Relaxed structures: Li8SnO6

In Li8SnO6, every Sn atom was replaced by Ti, Hf or Pb. Each began in the structure of Li8SnO6, and the atoms and the lattice relaxed within its symmetry.

Li8SnO6 (R-3), relaxed in PBE+U (SIESTA):
{"group": "R-3", "cell": {"a": 5.564, "c": 15.58}, "sites": [["Li", "6c", 0, 0, 0.3446], ["Li", "18f", 0.0207, 0.3752, 0.8802], ["O", "18f", 0.013, 0.3174, 0.0815], ["Sn", "3a", 0, 0, 0]]}

Li8TiO6 (R-3), relaxed in PBE+U (SIESTA):
{"group": "R-3", "cell": {"a": 5.442, "c": 15.23}, "sites": [["Li", "6c", 0, 0, 0.3411], ["Li", "18f", 0.018, 0.374, 0.8816], ["O", "18f", 0.0104, 0.3086, 0.0781], ["Ti", "3a", 0, 0, 0]]}

Li8HfO6 (R-3), relaxed in PBE+U (SIESTA):
{"group": "R-3", "cell": {"a": 5.536, "c": 15.584}, "sites": [["Hf", "3a", 0, 0, 0], ["Li", "6c", 0, 0, 0.3433], ["Li", "18f", 0.019, 0.3763, 0.8794], ["O", "18f", 0.0107, 0.3143, 0.0805]]}

Li8PbO6 (R-3), relaxed in PBE+U (SIESTA):
{"group": "R-3", "cell": {"a": 5.651, "c": 16.0}, "sites": [["Li", "6c", 0, 0, 0.3478], ["Li", "18f", 0.0169, 0.3123, 0.2126], ["O", "18f", 0.0073, 0.3549, 0.7511], ["Pb", "3a", 0, 0, 0]]}
